Relaxed structures: CoAg

Films of CoAg with (11-20) faces were cut to different thicknesses. Each has the bulk's composition, and bare surfaces. The in-plane lattice was held at the bulk's, and all atoms relaxed.

The (11-20) surface of CoAg (P-6m2), 5.4 Å film, spin-polarized, relaxed in PBE (VASP):
8
Lattice="4.583 0 0 0 4.7007 0 0 0 17.0651" pbc="T T F"
Ag 2.291 0.898 6.353
Co 0 2.195 7.141
Co 0 4.609 7.713
Ag 2.291 3.267 7.761
Ag 2.291 0.916 9.304
Co 0 2.259 9.352
Co 0 4.545 9.924
Ag 2.291 3.248 10.712
